Relaxed structures: MgB2

In MgB2, one Mg atom in 8 was replaced by Ti, Ge or Bi. All runs used one cell of 24 atoms, in which the atoms and the lattice relaxed.

MgB2 (P6/mmm), relaxed in r2SCAN-L (VASP):
{"group": "P6/mmm", "cell": {"a": 3.063, "c": 3.475}, "sites": [["B", "2d", "1/3", "2/3", 0.5], ["Mg", "1a", 0, 0, 0]]}

MgB2 (P6/mmm), relaxed in HSE12s (our DFT code):
{"group": "P6/mmm", "cell": {"a": 3.069, "c": 3.49}, "sites": [["B", "2d", "1/3", "2/3", 0.5], ["Mg", "1a", 0, 0, 0]]}

Ti substituting for Mg in MgB2 (P6/mmm), 1 in 8, relaxed in r2SCAN (our DFT code):
{"group": "P6/mmm", "cell": {"a": 6.127, "c": 6.928}, "sites": [["B", "4h", "1/3", "2/3", 0.2471], ["B", "12o", 0.1665, 0.3331, 0.2446], ["Mg", "1b", 0, 0, 0.5], ["Mg", "3f", 0, 0.5, 0], ["Mg", "3g", 0, 0.5, 0.5], ["Ti", "1a", 0, 0, 0]]}

Ti substituting for Mg in MgB2 (P6/mmm), 1 in 8, relaxed in PBEsol (VASP):
{"group": "P6/mmm", "cell": {"a": 6.118, "c": 6.887}, "sites": [["B", "4h", "1/3", "2/3", 0.247], ["B", "12o", 0.1664, 0.3328, 0.2441], ["Mg", "1b", 0, 0, 0.5], ["Mg", "3f", 0, 0.5, 0], ["Mg", "3g", 0, 0.5, 0.5], ["Ti", "1a", 0, 0, 0]]}

Ti substituting for Mg in MgB2 (P6/mmm), 1 in 8, relaxed in LDA (our DFT code):
{"group": "P6/mmm", "cell": {"a": 6.06, "c": 6.815}, "sites": [["B", "4h", "1/3", "2/3", 0.2473], ["B", "12o", 0.1664, 0.3328, 0.2441], ["Mg", "1b", 0, 0, 0.5], ["Mg", "3f", 0, 0.5, 0], ["Mg", "3g", 0, 0.5, 0.5], ["Ti", "1a", 0, 0, 0]]}

Ti substituting for Mg in MgB2 (P6/mmm), 1 in 8, relaxed in r2SCAN-L (VASP):
{"group": "P6/mmm", "cell": {"a": 6.112, "c": 6.885}, "sites": [["B", "4h", "1/3", "2/3", 0.2474], ["B", "12o", 0.1666, 0.3333, 0.2452], ["Mg", "1b", 0, 0, 0.5], ["Mg", "3f", 0, 0.5, 0], ["Mg", "3g", 0, 0.5, 0.5], ["Ti", "1a", 0, 0, 0]]}

Ti substituting for Mg in MgB2 (P6/mmm), 1 in 8, relaxed in HSE06 (our DFT code):
{"group": "P6/mmm", "cell": {"a": 6.124, "c": 6.902}, "sites": [["B", "4h", "1/3", "2/3", 0.246], ["B", "12o", 0.1664, 0.3328, 0.2441], ["Mg", "1b", 0, 0, 0.5], ["Mg", "3f", 0, 0.5, 0], ["Mg", "3g", 0, 0.5, 0.5], ["Ti", "1a", 0, 0, 0]]}

Ti substituting for Mg in MgB2 (P6/mmm), 1 in 8, relaxed in HSE12s (our DFT code):
{"group": "P6/mmm", "cell": {"a": 6.115, "c": 6.896}, "sites": [["B", "4h", "1/3", "2/3", 0.2458], ["B", "12o", 0.1664, 0.3328, 0.2439], ["Mg", "1b", 0, 0, 0.5], ["Mg", "3f", 0, 0.5, 0], ["Mg", "3g", 0, 0.5, 0.5], ["Ti", "1a", 0, 0, 0]]}

Ge substituting for Mg in MgB2 (P6/mmm), 1 in 8, relaxed in r2SCAN (our DFT code):
{"group": "P6/mmm", "cell": {"a": 6.131, "c": 7.026}, "sites": [["B", "4h", "1/3", "2/3", 0.2451], ["B", "12o", 0.1668, 0.3336, 0.2517], ["Ge", "1a", 0, 0, 0], ["Mg", "1b", 0, 0, 0.5], ["Mg", "3f", 0, 0.5, 0], ["Mg", "3g", 0, 0.5, 0.5]]}

Ge substituting for Mg in MgB2 (P6/mmm), 1 in 8, relaxed in PBEsol (VASP):
{"group": "P6/mmm", "cell": {"a": 6.124, "c": 6.992}, "sites": [["B", "4h", "1/3", "2/3", 0.2454], ["B", "12o", 0.1669, 0.3337, 0.2513], ["Ge", "1a", 0, 0, 0], ["Mg", "1b", 0, 0, 0.5], ["Mg", "3f", 0, 0.5, 0], ["Mg", "3g", 0, 0.5, 0.5]]}

Ge substituting for Mg in MgB2 (P6/mmm), 1 in 8, relaxed in LDA (our DFT code):
{"group": "P6/mmm", "cell": {"a": 6.07, "c": 6.906}, "sites": [["B", "4h", "1/3", "2/3", 0.2453], ["B", "12o", 0.1668, 0.3337, 0.2516], ["Ge", "1a", 0, 0, 0], ["Mg", "1b", 0, 0, 0.5], ["Mg", "3f", 0, 0.5, 0], ["Mg", "3g", 0, 0.5, 0.5]]}

Ge substituting for Mg in MgB2 (P6/mmm), 1 in 8, relaxed in r2SCAN-L (VASP):
{"group": "P6/mmm", "cell": {"a": 6.118, "c": 6.99}, "sites": [["B", "4h", "1/3", "2/3", 0.2455], ["B", "12o", 0.167, 0.334, 0.2526], ["Ge", "1a", 0, 0, 0], ["Mg", "1b", 0, 0, 0.5], ["Mg", "3f", 0, 0.5, 0], ["Mg", "3g", 0, 0.5, 0.5]]}

Ge substituting for Mg in MgB2 (P6/mmm), 1 in 8, relaxed in HSE06 (our DFT code):
{"group": "P6/mmm", "cell": {"a": 6.133, "c": 6.99}, "sites": [["B", "4h", "1/3", "2/3", 0.2446], ["B", "12o", 0.1666, 0.3333, 0.2512], ["Ge", "1a", 0, 0, 0], ["Mg", "1b", 0, 0, 0.5], ["Mg", "3f", 0, 0.5, 0], ["Mg", "3g", 0, 0.5, 0.5]]}

Ge substituting for Mg in MgB2 (P6/mmm), 1 in 8, relaxed in HSE12s (our DFT code):
{"group": "P6/mmm", "cell": {"a": 6.128, "c": 6.974}, "sites": [["B", "4h", "1/3", "2/3", 0.2445], ["B", "12o", 0.1666, 0.3332, 0.2511], ["Ge", "1a", 0, 0, 0], ["Mg", "1b", 0, 0, 0.5], ["Mg", "3f", 0, 0.5, 0], ["Mg", "3g", 0, 0.5, 0.5]]}

Bi substituting for Mg in MgB2 (P6/mmm), 1 in 8, relaxed in r2SCAN (our DFT code):
{"group": "P6/mmm", "cell": {"a": 6.202, "c": 7.236}, "sites": [["B", "4h", "1/3", "2/3", 0.2521], ["B", "12o", 0.1691, 0.3382, 0.2628], ["Bi", "1a", 0, 0, 0], ["Mg", "1b", 0, 0, 0.5], ["Mg", "3f", 0, 0.5, 0], ["Mg", "3g", 0, 0.5, 0.5]]}

Bi substituting for Mg in MgB2 (P6/mmm), 1 in 8, relaxed in PBEsol (VASP):
{"group": "P6/mmm", "cell": {"a": 6.189, "c": 7.205}, "sites": [["B", "4h", "1/3", "2/3", 0.2522], ["B", "12o", 0.169, 0.338, 0.2627], ["Bi", "1a", 0, 0, 0], ["Mg", "1b", 0, 0, 0.5], ["Mg", "3f", 0, 0.5, 0], ["Mg", "3g", 0, 0.5, 0.5]]}

Bi substituting for Mg in MgB2 (P6/mmm), 1 in 8, relaxed in LDA (our DFT code):
{"group": "P6/mmm", "cell": {"a": 6.135, "c": 7.122}, "sites": [["B", "4h", "1/3", "2/3", 0.2522], ["B", "12o", 0.1691, 0.3381, 0.2631], ["Bi", "1a", 0, 0, 0], ["Mg", "1b", 0, 0, 0.5], ["Mg", "3f", 0, 0.5, 0], ["Mg", "3g", 0, 0.5, 0.5]]}

Bi substituting for Mg in MgB2 (P6/mmm), 1 in 8, relaxed in r2SCAN-L (VASP):
{"group": "P6/mmm", "cell": {"a": 6.189, "c": 7.201}, "sites": [["B", "4h", "1/3", "2/3", 0.2527], ["B", "12o", 0.1693, 0.3385, 0.2637], ["Bi", "1a", 0, 0, 0], ["Mg", "1b", 0, 0, 0.5], ["Mg", "3f", 0, 0.5, 0], ["Mg", "3g", 0, 0.5, 0.5]]}

Bi substituting for Mg in MgB2 (P6/mmm), 1 in 8, relaxed in HSE06 (our DFT code):
{"group": "P6/mmm", "cell": {"a": 6.2, "c": 7.2}, "sites": [["B", "4h", "1/3", "2/3", 0.2518], ["B", "12o", 0.169, 0.338, 0.2622], ["Bi", "1a", 0, 0, 0], ["Mg", "1b", 0, 0, 0.5], ["Mg", "3f", 0, 0.5, 0], ["Mg", "3g", 0, 0.5, 0.5]]}

Bi substituting for Mg in MgB2 (P6/mmm), 1 in 8, relaxed in HSE12s (our DFT code):
{"group": "P6/mmm", "cell": {"a": 6.194, "c": 7.184}, "sites": [["B", "4h", "1/3", "2/3", 0.2517], ["B", "12o", 0.169, 0.3379, 0.2622], ["Bi", "1a", 0, 0, 0], ["Mg", "1b", 0, 0, 0.5], ["Mg", "3f", 0, 0.5, 0], ["Mg", "3g", 0, 0.5, 0.5]]}
